Relaxed structures from a DFT study of P on Y's site in YOF (R-3m)

They can include metastable forms and reference structures, such as a clean host or a free molecule. Learned potentials proposed many of the starting structures, and made any amorphous part.

A periodic cell (F22O22PY21, charge +2), relaxed in r2SCAN:
66
Lattice="7.5924 -6.5752 0 -7.5924 -2.1917 6.2998 -1.8981 -7.6711 -6.2998" pbc="T T T"
F -0.024 -8.804 -5.598
Y 3.704 -13.11 -4.751
Y 1.878 -9.851 -4.528
O -1.922 -7.609 -4.169
O 2.015 -14.155 -3.889
O 3.777 -11.112 -3.934
O 1.819 -7.617 -3.94
O -0.073 -10.902 -3.845
P -1.907 -7.65 -2.577
O 1.998 -9.882 -2.319
O 5.686 -9.822 -2.35
O -1.921 -9.158 -2.299
O -0.592 -6.926 -2.253
O 0.047 -13.177 -2.21
O -3.203 -6.895 -2.225
Y 5.695 -7.647 -1.766
Y -3.906 -10.964 -1.679
Y 3.905 -10.942 -1.685
Y -5.657 -7.76 -1.675
Y 1.942 -7.761 -1.672
Y -0.069 -4.355 -1.673
Y 0.158 -10.969 -1.637
F 1.69 -5.61 -0.961
F 2.126 -12.139 -0.878
F -1.908 -11.751 -0.935
F -5.715 -12.011 -0.665
F -7.545 -8.803 -0.683
F 3.796 -8.822 -0.676
F -0.057 -2.198 -0.69
F -4.061 -8.971 -0.533
F 0.293 -8.961 -0.518
F -1.872 -5.161 -0.523
F -1.867 -14.118 0.588
F 0.036 -11.285 0.662
F 5.666 -7.677 0.673
F -5.749 -7.569 0.69
F 2.041 -7.527 0.747
F 0.178 -4.351 0.702
F 3.642 -4.39 0.659
F -3.798 -11.108 0.807
F -1.916 -7.636 0.807
F -3.848 -4.367 0.794
Y -7.509 -8.725 1.584
Y 0.001 -2.273 1.617
Y -3.746 -8.76 1.729
Y 3.79 -8.771 1.739
Y -0.034 -8.693 1.721
Y -1.89 -12.073 1.755
Y -5.707 -5.476 1.808
Y -1.933 -5.514 1.75
Y 1.905 -5.461 1.857
O -1.855 -9.883 2.256
O 1.832 -9.835 2.27
O -3.842 -6.591 2.335
O 0.015 -6.513 2.32
O -7.597 -6.726 2.435
O -1.801 -3.259 2.37
O -3.85 -2.214 3.943
O -3.788 -8.811 4.026
O -0.03 -8.705 4.037
O -1.96 -5.479 4.044
O -5.744 -5.446 4.04
Y -5.745 -3.271 4.533
Y -3.861 -6.588 4.553
Y -0.028 -6.521 4.552
F -1.944 -7.636 5.618

A periodic cell (F22O22PY21), relaxed in r2SCAN:
66
Lattice="7.5924 -6.5752 0 -7.5924 -2.1917 6.2998 -1.8981 -7.6711 -6.2998" pbc="T T T"
F -0.05 -8.736 -5.591
Y 3.778 -13.131 -4.647
Y -1.883 -10.001 -4.513
Y 1.904 -9.82 -4.548
O 0.12 -10.968 -4.006
O 3.758 -10.993 -4.043
O 2.019 -14.187 -3.855
O -1.897 -7.783 -3.89
O 1.815 -7.596 -3.913
O -1.875 -10.271 -2.374
O -5.738 -9.9 -2.299
O 1.972 -9.846 -2.293
O 5.668 -9.805 -2.333
O -3.249 -6.487 -2.349
O -0.518 -6.512 -2.335
O 0.007 -13.17 -2.232
P -1.894 -7.43 -2.234
Y -3.792 -10.977 -1.717
Y 0.042 -10.951 -1.715
Y 3.858 -10.913 -1.707
Y -5.693 -7.751 -1.656
Y 1.941 -7.721 -1.677
Y 5.707 -7.64 -1.742
Y -0.073 -4.323 -1.7
F 1.736 -5.56 -0.906
F 2.08 -12.165 -0.842
F -7.559 -8.764 -0.67
F 3.806 -8.745 -0.673
F -0.044 -2.208 -0.675
F -1.986 -12.178 -0.567
F -5.724 -12.081 -0.628
F -3.99 -8.845 -0.612
F 0.245 -8.827 -0.579
F -1.89 -5.093 -0.482
F 0.031 -11.075 0.635
F 3.736 -4.524 0.62
F -1.877 -14.372 0.738
F -5.759 -7.625 0.726
F 5.707 -7.635 0.703
F 2.036 -7.542 0.742
F 0.153 -4.385 0.743
F -3.938 -4.338 0.711
F -3.828 -10.942 0.765
F -1.921 -7.635 0.866
Y -1.907 -12.05 1.731
Y -7.578 -8.729 1.688
Y -3.763 -8.737 1.717
Y -0.034 -8.718 1.706
Y -1.928 -5.51 1.743
Y 3.793 -8.768 1.766
Y 1.937 -5.476 1.83
Y -5.721 -5.446 1.767
O -1.87 -9.874 2.273
O 1.844 -9.822 2.296
O -7.601 -6.584 2.333
O -3.859 -6.557 2.309
O 0.024 -6.548 2.323
O -1.957 -3.309 2.255
O -3.771 -8.776 4.014
O -0.014 -8.74 4.036
O -1.943 -5.5 4.019
O -5.73 -5.441 4.022
Y -3.845 -6.571 4.554
Y -0.027 -6.55 4.562
Y -5.73 -3.283 4.568
F -1.895 -7.644 5.627

A periodic cell (F22O22PY21, charge +1, atomic moments summing to 0.7 μB), relaxed in r2SCAN:
66
Lattice="7.5924 -6.5752 0 -7.5924 -2.1917 6.2998 -1.8981 -7.6711 -6.2998" pbc="T T T"
F -0.06 -8.756 -5.59
Y 3.734 -13.125 -4.699
Y -1.89 -9.981 -4.585
Y 1.89 -9.846 -4.536
O 3.759 -11.062 -3.98
O 0.033 -10.95 -3.952
O -1.924 -7.724 -3.965
O 2.016 -14.169 -3.864
O 1.806 -7.61 -3.914
O 5.669 -9.824 -2.351
P -1.91 -7.53 -2.367
O -5.719 -9.885 -2.316
O 1.962 -9.871 -2.294
O -1.881 -9.782 -2.337
O -3.258 -6.694 -2.261
O -0.56 -6.707 -2.277
O 0.012 -13.147 -2.22
Y 5.705 -7.653 -1.753
Y -3.794 -10.923 -1.715
Y 0.014 -10.898 -1.694
Y 3.864 -10.928 -1.688
Y -5.682 -7.735 -1.659
Y 1.957 -7.742 -1.666
Y -0.074 -4.339 -1.684
F 1.711 -5.583 -0.941
F 2.094 -12.147 -0.829
F -1.942 -12.003 -0.686
F -7.547 -8.772 -0.673
F 3.812 -8.792 -0.672
F -0.053 -2.218 -0.678
F -5.713 -12.036 -0.639
F -3.997 -8.876 -0.58
F 0.244 -8.849 -0.56
F -1.89 -5.126 -0.511
F 3.69 -4.465 0.636
F -1.879 -14.287 0.692
F 0.043 -11.132 0.662
F -5.747 -7.613 0.723
F 5.7 -7.648 0.692
F 2.053 -7.538 0.74
F 0.155 -4.391 0.723
F -3.82 -11.006 0.804
F -1.914 -7.64 0.818
F -3.887 -4.357 0.758
Y -7.544 -8.732 1.64
Y -1.901 -12.063 1.732
Y -3.754 -8.753 1.726
Y -0.025 -8.718 1.718
Y -1.923 -5.515 1.745
Y 3.801 -8.776 1.762
Y -5.71 -5.458 1.78
Y 1.918 -5.476 1.845
O -1.858 -9.879 2.268
O 1.855 -9.823 2.292
O -3.843 -6.575 2.324
O 0.02 -6.547 2.328
O -1.883 -3.297 2.298
O -7.6 -6.66 2.383
O -3.773 -8.791 4.022
O -0.016 -8.732 4.049
O -1.934 -5.472 4.032
O -5.735 -5.442 4.029
Y -3.842 -6.565 4.553
Y -0.024 -6.538 4.566
Y -5.721 -3.277 4.555
F -1.921 -7.634 5.624

A periodic cell (F44O44PY43, charge +2), relaxed in r2SCAN:
132
Lattice="-1.8981 -1.0959 12.5995 -11.3886 2.1917 -6.2998 3.7962 -10.9587 -6.2998" pbc="T T T"
O -7.583 -8.762 -10.5
P -7.583 -8.756 -8.907
O -7.587 -4.343 -8.652
O -6.275 -8.002 -8.591
Y -3.751 -8.869 -7.97
Y -5.758 -5.425 -7.976
F -4.026 -6.724 -7.223
F -1.911 -9.896 -6.99
F -9.43 -3.296 -6.981
F -7.584 -6.282 -6.866
F -1.993 -5.544 -5.687
F -0.009 -8.793 -5.645
F -3.696 -8.694 -5.579
F -5.568 -5.458 -5.593
F -9.588 -5.438 -5.585
F -7.638 -2.142 -5.551
F -9.463 1.089 -5.621
F -7.573 -8.763 -5.517
Y 1.831 -9.817 -4.742
Y -5.711 -9.838 -4.599
Y -7.566 -6.61 -4.592
Y -7.579 -0.01 -4.561
Y -1.895 -9.865 -4.523
Y -3.771 -6.573 -4.524
Y 0.004 -6.588 -4.549
Y -9.466 -3.296 -4.516
Y -5.671 -3.301 -4.544
O 1.894 -7.756 -3.965
O -5.652 -7.658 -4.001
O -1.837 -7.677 -3.972
O -7.581 -4.398 -4.016
O -3.761 -4.375 -3.966
O -5.666 -1.104 -4.013
O -9.583 -1.052 -3.912
O 2.503 -10.179 -2.296
O -1.891 -9.895 -2.263
O -5.686 -9.849 -2.291
O -7.557 -6.584 -2.279
O -3.744 -6.585 -2.284
O 0.051 -6.578 -2.255
O -5.677 -3.302 -2.28
O -1.863 -3.278 -2.289
O -7.525 -0.044 -2.34
O -3.763 0.005 -2.295
O -11.385 0.694 -2.289
O -9.433 -3.275 -2.247
Y -9.468 -7.65 -1.772
Y -5.65 -7.663 -1.757
Y 0 -4.407 -1.753
Y -1.871 -1.094 -1.789
Y -1.855 -7.685 -1.72
Y 1.976 -7.603 -1.677
Y -7.557 -4.411 -1.73
Y -3.759 -4.384 -1.717
Y -9.371 -1.085 -1.664
Y -5.63 -1.122 -1.741
F 0.232 -8.9 -0.898
F -7.574 -8.77 -0.694
F -3.768 -8.761 -0.66
F -9.491 -5.487 -0.688
F -5.632 -5.471 -0.65
F -1.885 -5.478 -0.662
F -3.77 -2.203 -0.687
F 0.022 -2.186 -0.689
F -7.536 -2.16 -0.648
F -9.222 0.956 -0.582
F -0.047 -10.879 0.719
F -9.473 -7.666 0.671
F -5.681 -7.675 0.669
F -1.788 -7.702 0.656
F -7.588 -4.448 0.715
F 0.03 -4.389 0.663
F -9.517 -1.181 0.705
F -5.595 -1.067 0.747
F -1.897 -1.098 0.665
F -3.726 -4.344 0.763
Y -7.5 -8.724 1.565
Y 0.017 -2.28 1.575
Y -9.47 -5.476 1.725
Y -7.587 -2.186 1.747
Y -3.783 -2.189 1.738
Y -3.787 -8.777 1.753
Y 0.014 -8.754 1.763
Y -5.679 -5.476 1.758
Y -1.881 -5.48 1.773
Y -11.386 -2.195 1.754
O -1.916 -9.85 2.301
O 1.902 -9.838 2.294
O -3.78 -6.594 2.284
O 0.001 -6.53 2.343
O -9.475 -3.293 2.298
O -5.696 -3.302 2.279
O -11.373 -0.019 2.291
O -7.588 0.007 2.279
O -5.766 -9.803 2.376
O -7.567 -6.679 2.363
O -1.78 -3.247 2.381
O -3.686 0.067 2.387
O -3.795 -8.787 4.037
O 0.001 -8.745 4.005
O -5.713 -5.477 4.037
O -1.94 -5.475 4.044
O -11.403 -2.201 3.994
O -7.585 -2.181 4.016
O -3.848 -2.225 3.963
Y -1.896 -9.851 4.546
Y -11.37 0.006 4.523
Y -3.812 -6.599 4.569
Y 0.005 -6.551 4.576
Y -9.493 -3.255 4.56
Y -5.728 -3.301 4.57
Y -1.99 -3.274 4.632
Y -3.82 -0.092 4.631
Y -7.607 0.013 4.562
F 0.008 -4.146 5.379
F 0.017 -10.945 5.597
F -1.876 -7.669 5.644
F -7.661 -4.396 5.617
F -3.794 -4.36 5.618
F -9.497 -1.099 5.601
F -5.677 -1.101 5.632
F -2.138 -1.237 5.713
F 0.029 -6.524 6.974
F -1.849 -3.383 7.002
F -5.71 -3.317 6.969
F -7.646 0.013 7.02
Y -3.793 -4.384 8.034
Y -5.681 -1.095 8.033
Y -1.849 -1.068 7.995
O -1.92 -5.532 8.58
O -3.776 -2.192 8.551
O -1.878 -1.085 10.3

A periodic cell (F44O44PY43), relaxed in r2SCAN:
132
Lattice="-1.8981 -1.0959 12.5995 -11.3886 2.1917 -6.2998 3.7962 -10.9587 -6.2998" pbc="T T T"
O -7.588 -8.868 -10.223
O -6.212 -7.609 -8.678
O -7.588 -4.338 -8.663
P -7.582 -8.534 -8.57
Y -3.781 -8.867 -7.98
Y -5.746 -5.433 -8.027
F -3.957 -6.688 -7.168
F -1.925 -9.887 -6.99
F -9.441 -3.297 -6.984
F -7.576 -6.215 -6.818
F -1.972 -5.554 -5.669
F -0.002 -8.819 -5.629
F -3.72 -8.719 -5.583
F -9.599 -5.465 -5.59
F -5.56 -5.456 -5.594
F -7.536 -2.208 -5.634
F -9.519 1.114 -5.605
F -7.588 -8.762 -5.443
Y 1.884 -9.841 -4.654
Y -5.726 -9.857 -4.616
Y -7.578 -6.615 -4.583
Y 0.006 -6.591 -4.557
Y -9.47 -3.325 -4.555
Y -5.673 -3.312 -4.566
Y -7.583 -0.032 -4.57
Y -1.887 -9.871 -4.527
Y -3.779 -6.583 -4.542
O -9.414 -1.145 -4.067
O -5.656 -7.665 -4.003
O -1.856 -7.693 -3.98
O 1.876 -7.704 -4.011
O -7.572 -4.406 -4.019
O -3.76 -4.383 -3.985
O -5.667 -1.116 -4.012
O 2.445 -9.794 -2.368
O -11.383 -0.397 -2.42
O -5.706 -9.87 -2.301
O -1.898 -9.905 -2.269
O -7.584 -6.599 -2.292
O -3.762 -6.594 -2.29
O 0.026 -6.579 -2.263
O -9.468 -3.321 -2.276
O -5.681 -3.311 -2.293
O -1.88 -3.294 -2.29
O -7.55 -0.038 -2.332
O -3.779 -0.012 -2.279
Y -9.487 -7.681 -1.772
Y -5.677 -7.685 -1.758
Y -1.872 -1.112 -1.753
Y -1.867 -7.696 -1.731
Y 1.967 -7.621 -1.711
Y -7.577 -4.411 -1.744
Y -3.776 -4.396 -1.733
Y 0.001 -4.398 -1.74
Y -9.491 -1.114 -1.731
Y -5.675 -1.126 -1.744
F 0.159 -8.882 -0.851
F -7.598 -8.773 -0.693
F -3.792 -8.777 -0.681
F -9.491 -5.534 -0.684
F -5.69 -5.515 -0.697
F -1.897 -5.497 -0.678
F -7.533 -2.197 -0.664
F -3.774 -2.207 -0.682
F 0.007 -2.22 -0.695
F -9.29 1.008 -0.633
F -1.831 -7.73 0.645
F -0.046 -10.916 0.718
F -9.487 -7.738 0.711
F -5.701 -7.713 0.669
F -7.6 -4.408 0.669
F -3.828 -4.415 0.669
F 0.011 -4.437 0.68
F -9.501 -1.141 0.684
F -5.622 -1.061 0.724
F -1.864 -1.075 0.692
Y -7.568 -8.744 1.633
Y -9.486 -5.472 1.711
Y -5.692 -5.484 1.72
Y -1.911 -5.511 1.736
Y 0.01 -2.342 1.746
Y -11.389 -2.213 1.723
Y -7.594 -2.184 1.722
Y -3.792 -2.209 1.729
Y -3.811 -8.796 1.751
Y -0.003 -8.77 1.758
O -1.964 -3.336 2.231
O -1.926 -9.871 2.302
O 1.879 -9.856 2.297
O -7.567 -6.597 2.272
O -3.802 -6.622 2.269
O -0.017 -6.572 2.323
O -9.475 -3.287 2.275
O -5.709 -3.302 2.265
O -11.385 -0.044 2.291
O -7.592 0.006 2.275
O -5.782 -9.823 2.373
O -3.693 0.047 2.394
O -3.804 -8.805 4.025
O -0.012 -8.779 4.009
O -5.695 -5.487 3.996
O -1.933 -5.516 4.009
O -11.394 -2.218 4.002
O -7.587 -2.184 4.007
O -3.836 -2.229 3.972
Y -5.701 -3.311 4.549
Y -11.394 -0.02 4.544
Y -7.612 0.003 4.55
Y -1.903 -9.873 4.558
Y -3.816 -6.604 4.555
Y -0.009 -6.575 4.57
Y -9.486 -3.267 4.553
Y -1.886 -3.311 4.569
Y -3.811 -0.102 4.627
F 0.019 -10.957 5.61
F -1.9 -7.695 5.633
F -7.602 -4.403 5.581
F -3.814 -4.416 5.624
F -9.507 -1.096 5.61
F -5.679 -1.105 5.625
F -0.016 -4.486 5.677
F -2.085 -1.19 5.658
F 0.016 -6.636 7.011
F -5.703 -3.306 6.967
F -1.889 -3.334 7
F -7.632 0.004 7.002
Y -3.792 -4.386 8.024
Y -5.685 -1.108 8.046
Y -1.863 -1.097 7.979
O -1.917 -5.518 8.575
O -3.794 -2.202 8.576
O -1.887 -1.106 10.292

A periodic cell (F44O44PY43, charge +1, atomic moments summing to 0.8 μB), relaxed in r2SCAN:
132
Lattice="-1.8981 -1.0959 12.5995 -11.3886 2.1917 -6.2998 3.7962 -10.9587 -6.2998" pbc="T T T"
O -7.596 -8.841 -10.305
P -7.592 -8.624 -8.707
O -7.589 -4.349 -8.66
O -6.243 -7.787 -8.616
Y -3.757 -8.875 -7.972
Y -5.748 -5.437 -8
F -3.988 -6.71 -7.201
F -1.92 -9.901 -6.991
F -9.436 -3.309 -6.989
F -7.58 -6.246 -6.84
F -1.985 -5.557 -5.679
F -0.007 -8.813 -5.637
F -3.708 -8.714 -5.583
F -9.591 -5.466 -5.588
F -5.564 -5.464 -5.595
F -7.576 -2.19 -5.606
F -9.512 1.104 -5.604
F -7.584 -8.763 -5.494
Y 1.847 -9.841 -4.705
Y -5.724 -9.853 -4.61
Y -7.577 -6.617 -4.584
Y 0.005 -6.597 -4.553
Y -5.676 -3.313 -4.556
Y -7.589 -0.038 -4.564
Y -1.896 -9.877 -4.522
Y -3.775 -6.583 -4.535
Y -9.469 -3.326 -4.541
O 1.885 -7.751 -3.981
O -5.658 -7.666 -4.003
O -1.85 -7.692 -3.976
O -7.578 -4.407 -4.015
O -3.763 -4.385 -3.979
O -9.486 -1.127 -4.017
O -5.678 -1.117 -4.009
O -11.379 0.055 -2.37
O 2.445 -9.974 -2.311
O -5.702 -9.867 -2.298
O -1.897 -9.906 -2.265
O -7.577 -6.597 -2.286
O -3.758 -6.595 -2.291
O 0.04 -6.583 -2.264
O -9.468 -3.295 -2.268
O -5.682 -3.314 -2.286
O -1.873 -3.294 -2.294
O -7.559 -0.049 -2.33
O -3.779 -0.016 -2.286
Y -9.48 -7.676 -1.775
Y -5.668 -7.679 -1.759
Y 0.002 -4.402 -1.752
Y -1.874 -1.114 -1.772
Y -1.864 -7.695 -1.728
Y 1.968 -7.623 -1.695
Y -7.58 -4.407 -1.736
Y -3.771 -4.396 -1.728
Y -9.493 -1.065 -1.723
Y -5.668 -1.135 -1.738
F 0.184 -8.89 -0.868
F -7.586 -8.778 -0.69
F -3.784 -8.775 -0.673
F -9.491 -5.525 -0.681
F -5.67 -5.503 -0.677
F -1.891 -5.497 -0.677
F -7.546 -2.195 -0.655
F -3.77 -2.212 -0.681
F 0.016 -2.215 -0.693
F -9.284 1.014 -0.622
F -1.816 -7.727 0.648
F -0.05 -10.912 0.713
F -9.482 -7.736 0.702
F -5.694 -7.703 0.672
F -7.594 -4.444 0.699
F -3.79 -4.397 0.707
F 0.021 -4.428 0.668
F -9.505 -1.142 0.688
F -5.614 -1.073 0.733
F -1.867 -1.087 0.681
Y -7.529 -8.747 1.596
Y -9.48 -5.483 1.719
Y -5.684 -5.488 1.741
Y -1.895 -5.509 1.747
Y 0.011 -2.325 1.679
Y -11.388 -2.21 1.72
Y -7.592 -2.189 1.727
Y -3.785 -2.215 1.731
Y -3.799 -8.794 1.753
Y 0.003 -8.774 1.758
O -1.923 -9.872 2.299
O 1.889 -9.857 2.295
O -7.568 -6.657 2.324
O -3.789 -6.616 2.276
O -0.009 -6.569 2.327
O -9.475 -3.297 2.275
O -5.699 -3.306 2.272
O -1.886 -3.317 2.278
O -11.383 -0.036 2.287
O -7.594 0.002 2.277
O -5.777 -9.823 2.377
O -3.693 0.047 2.385
O -3.796 -8.802 4.03
O -0.006 -8.776 4.006
O -5.702 -5.489 4.015
O -1.919 -5.488 4.018
O -11.395 -2.217 3.987
O -7.588 -2.189 4.009
O -3.823 -2.231 3.968
Y -1.901 -9.873 4.548
Y -9.488 -3.267 4.549
Y -11.388 -0.019 4.529
Y -3.801 -6.594 4.558
Y -0.003 -6.573 4.571
Y -5.703 -3.313 4.556
Y -1.884 -3.258 4.573
Y -3.821 -0.103 4.629
Y -7.614 0.001 4.555
F 0.012 -10.96 5.607
F -1.892 -7.686 5.633
F -7.626 -4.411 5.591
F -3.794 -4.392 5.615
F -0.002 -4.368 5.574
F -9.513 -1.102 5.61
F -5.677 -1.113 5.623
F -2.085 -1.186 5.671
F 0.021 -6.61 7.001
F -5.711 -3.315 6.966
F -1.873 -3.343 6.995
F -7.642 -0.001 7.009
Y -3.792 -4.389 8.018
Y -5.689 -1.112 8.042
Y -1.86 -1.09 7.982
O -1.919 -5.528 8.566
O -3.791 -2.204 8.563
O -1.885 -1.104 10.296

A periodic cell (F22O22PY21, charge +2), relaxed in HSE06:
66
Lattice="7.5924 -6.5752 0 -7.5924 -2.1917 6.2998 -1.8981 -7.6711 -6.2998" pbc="T T T"
F -0.024 -8.803 -5.592
Y 3.692 -13.109 -4.747
Y 1.879 -9.849 -4.514
O -1.923 -7.606 -4.21
O 2.011 -14.159 -3.883
O 3.776 -11.113 -3.932
O 1.821 -7.619 -3.935
O -0.064 -10.904 -3.841
P -1.908 -7.646 -2.615
O 2.004 -9.88 -2.314
O 5.689 -9.814 -2.348
O -1.921 -9.155 -2.328
O -3.205 -6.894 -2.251
O -0.592 -6.923 -2.28
O 0.042 -13.18 -2.208
Y 5.7 -7.642 -1.776
Y -3.917 -10.973 -1.689
Y 3.911 -10.938 -1.693
Y -5.665 -7.771 -1.678
Y 1.955 -7.764 -1.68
Y -0.068 -4.345 -1.676
Y 0.17 -10.974 -1.639
F -1.91 -11.738 -0.954
F 1.679 -5.618 -0.978
F 2.139 -12.149 -0.897
F -5.711 -12.014 -0.671
F -7.543 -8.803 -0.673
F 3.8 -8.822 -0.684
F -0.053 -2.201 -0.685
F -4.073 -8.985 -0.53
F 0.313 -8.967 -0.509
F -1.869 -5.142 -0.519
F -1.875 -14.113 0.582
F 0.036 -11.283 0.666
F 5.665 -7.677 0.677
F -5.754 -7.57 0.696
F 3.637 -4.392 0.665
F 0.183 -4.345 0.714
F -3.799 -11.116 0.823
F 2.047 -7.521 0.76
F -3.855 -4.36 0.808
F -1.916 -7.633 0.854
Y -7.5 -8.723 1.588
Y 0.004 -2.279 1.621
Y -3.743 -8.76 1.736
Y 3.788 -8.77 1.747
Y -0.034 -8.688 1.729
Y -1.89 -12.075 1.762
Y -5.711 -5.474 1.82
Y -1.938 -5.514 1.758
Y 1.907 -5.46 1.876
O -1.851 -9.885 2.264
O 1.83 -9.835 2.281
O -3.848 -6.591 2.337
O 0.014 -6.511 2.328
O -7.598 -6.725 2.435
O -1.804 -3.261 2.372
O -3.859 -2.219 3.945
O -3.778 -8.809 4.018
O -0.031 -8.702 4.033
O -1.966 -5.488 4.037
O -5.742 -5.442 4.036
Y -3.862 -6.591 4.543
Y -0.032 -6.519 4.546
Y -5.749 -3.271 4.526
F -1.951 -7.638 5.632

A periodic cell (F22O22PY21, charge +1, net moment 1 μB), relaxed in HSE06:
66
Lattice="7.5924 -6.5752 0 -7.5924 -2.1917 6.2998 -1.8981 -7.6711 -6.2998" pbc="T T T"
F -0.058 -8.752 -5.583
Y 3.726 -13.123 -4.702
Y -1.887 -9.988 -4.582
Y 1.893 -9.842 -4.523
O 3.758 -11.061 -3.978
O -1.924 -7.734 -4
O 2.018 -14.169 -3.857
O 0.043 -10.952 -3.947
O 1.803 -7.607 -3.906
O -1.882 -9.804 -2.354
O 5.67 -9.818 -2.352
P -1.912 -7.533 -2.403
O -5.724 -9.886 -2.317
O 1.964 -9.867 -2.293
O -3.254 -6.687 -2.285
O -0.566 -6.701 -2.3
O 0.003 -13.149 -2.22
Y 5.71 -7.649 -1.765
Y -3.793 -10.924 -1.728
Y 0.013 -10.896 -1.701
Y 3.868 -10.928 -1.697
Y -5.698 -7.745 -1.659
Y 1.973 -7.746 -1.67
Y -0.076 -4.332 -1.689
F 1.702 -5.591 -0.959
F 2.11 -12.164 -0.85
F -1.946 -12.006 -0.689
F -7.549 -8.775 -0.668
F 3.815 -8.794 -0.682
F -0.05 -2.222 -0.688
F -5.71 -12.039 -0.639
F -4.015 -8.885 -0.574
F 0.266 -8.855 -0.549
F -1.888 -5.112 -0.506
F 3.692 -4.467 0.64
F -1.883 -14.287 0.693
F 0.043 -11.135 0.667
F -5.757 -7.61 0.732
F 5.696 -7.645 0.694
F 0.161 -4.384 0.737
F -3.82 -11.006 0.822
F 2.061 -7.531 0.752
F -3.9 -4.353 0.766
F -1.917 -7.638 0.864
Y -7.54 -8.726 1.639
Y -1.902 -12.062 1.739
Y -3.754 -8.75 1.738
Y -0.024 -8.714 1.729
Y 3.799 -8.776 1.77
Y -5.715 -5.456 1.793
Y -1.928 -5.513 1.751
Y 1.924 -5.475 1.862
O -1.855 -9.879 2.274
O 1.854 -9.824 2.302
O -3.847 -6.572 2.328
O 0.021 -6.544 2.333
O -1.89 -3.298 2.298
O -7.603 -6.655 2.384
O -3.763 -8.786 4.018
O -0.015 -8.729 4.041
O -1.935 -5.475 4.023
O -5.733 -5.441 4.025
Y -3.84 -6.562 4.545
Y -5.72 -3.281 4.549
Y -0.028 -6.536 4.555
F -1.92 -7.637 5.63

A periodic cell (F22O22PY21), relaxed in HSE06:
66
Lattice="7.5924 -6.5752 0 -7.5924 -2.1917 6.2998 -1.8981 -7.6711 -6.2998" pbc="T T T"
F -0.055 -8.732 -5.583
Y 3.773 -13.126 -4.648
Y -1.882 -10.01 -4.503
Y 1.904 -9.82 -4.536
O 0.126 -10.968 -3.998
O 3.757 -10.992 -4.038
O -1.898 -7.779 -3.888
O 1.808 -7.593 -3.903
O 2.025 -14.186 -3.846
O -1.875 -10.294 -2.382
O -3.24 -6.483 -2.367
O -0.53 -6.505 -2.356
O -5.741 -9.902 -2.303
O 1.979 -9.846 -2.295
O 5.667 -9.8 -2.341
P -1.895 -7.427 -2.251
O 0.006 -13.17 -2.235
Y 5.709 -7.636 -1.753
Y -3.791 -10.978 -1.727
Y 0.042 -10.951 -1.722
Y 3.866 -10.912 -1.714
Y -5.702 -7.761 -1.658
Y 1.952 -7.728 -1.679
Y -0.078 -4.318 -1.709
F 2.089 -12.173 -0.856
F 1.727 -5.566 -0.923
F -7.563 -8.766 -0.674
F 3.815 -8.747 -0.676
F -0.045 -2.21 -0.683
F -1.987 -12.184 -0.564
F -5.726 -12.08 -0.628
F -4.001 -8.851 -0.612
F 0.258 -8.828 -0.579
F -1.888 -5.088 -0.484
F 0.035 -11.078 0.638
F 3.73 -4.528 0.62
F -1.88 -14.374 0.746
F -5.763 -7.622 0.734
F 5.711 -7.629 0.71
F -3.944 -4.339 0.717
F -3.832 -10.942 0.777
F 2.044 -7.536 0.751
F 0.158 -4.383 0.751
F -1.922 -7.635 0.892
Y -1.908 -12.046 1.736
Y -7.577 -8.722 1.687
Y -3.764 -8.734 1.725
Y -0.033 -8.715 1.715
Y -1.928 -5.509 1.747
Y 3.793 -8.772 1.775
Y 1.939 -5.474 1.841
Y -5.721 -5.444 1.778
O -1.868 -9.872 2.276
O 1.843 -9.822 2.301
O -7.603 -6.58 2.335
O -3.86 -6.556 2.315
O 0.026 -6.546 2.327
O -1.96 -3.312 2.259
O -3.769 -8.775 4.008
O -0.014 -8.738 4.029
O -1.944 -5.5 4.011
O -5.73 -5.44 4.019
Y -3.844 -6.571 4.545
Y -0.029 -6.549 4.552
Y -5.732 -3.283 4.558
F -1.894 -7.645 5.622

A periodic cell (F22O22PY21, charge +2), relaxed in DD-RSH-CAM:
66
Lattice="7.5924 -6.5752 0 -7.5924 -2.1917 6.2998 -1.8981 -7.6711 -6.2998" pbc="T T T"
F -0.021 -8.807 -5.587
Y 3.689 -13.109 -4.747
Y 1.884 -9.848 -4.515
O -1.925 -7.597 -4.221
O 2.008 -14.16 -3.879
O 3.778 -11.112 -3.933
O 1.825 -7.621 -3.933
O -0.056 -10.909 -3.838
P -1.912 -7.64 -2.646
O -1.925 -9.129 -2.361
O 2.006 -9.88 -2.318
O 5.689 -9.816 -2.347
O -3.19 -6.897 -2.278
O -0.614 -6.925 -2.308
O 0.043 -13.184 -2.203
Y 5.701 -7.646 -1.775
Y -3.925 -10.975 -1.691
Y 3.91 -10.935 -1.698
Y -5.673 -7.777 -1.678
Y 1.963 -7.772 -1.68
Y -0.069 -4.34 -1.676
Y 0.181 -10.982 -1.641
F -1.91 -11.717 -0.982
F 1.665 -5.629 -1.014
F 2.148 -12.156 -0.924
F -5.704 -12.013 -0.671
F -7.533 -8.807 -0.665
F 3.794 -8.829 -0.685
F -0.052 -2.203 -0.683
F -4.098 -8.998 -0.515
F 0.338 -8.984 -0.492
F -1.871 -5.114 -0.504
F -1.872 -14.096 0.57
F 0.039 -11.303 0.654
F 5.659 -7.68 0.676
F -5.763 -7.563 0.694
F 3.639 -4.402 0.664
F 0.197 -4.337 0.709
F -3.792 -11.12 0.829
F 2.053 -7.516 0.759
F -3.863 -4.361 0.814
F -1.918 -7.632 0.916
Y -7.497 -8.72 1.591
Y 0.005 -2.278 1.623
Y -3.743 -8.763 1.749
Y 3.784 -8.771 1.748
Y -0.03 -8.683 1.743
Y -1.889 -12.076 1.768
Y -5.715 -5.475 1.832
Y -1.943 -5.512 1.771
Y 1.908 -5.461 1.885
O -1.844 -9.89 2.265
O 1.825 -9.837 2.286
O -3.859 -6.591 2.342
O 0.017 -6.503 2.331
O -7.599 -6.718 2.44
O -1.807 -3.264 2.373
O -3.859 -2.22 3.942
O -3.774 -8.812 4.024
O -0.032 -8.701 4.041
O -1.971 -5.49 4.042
O -5.744 -5.437 4.045
Y -3.864 -6.593 4.541
Y -0.032 -6.519 4.543
Y -5.745 -3.268 4.528
F -1.953 -7.637 5.635
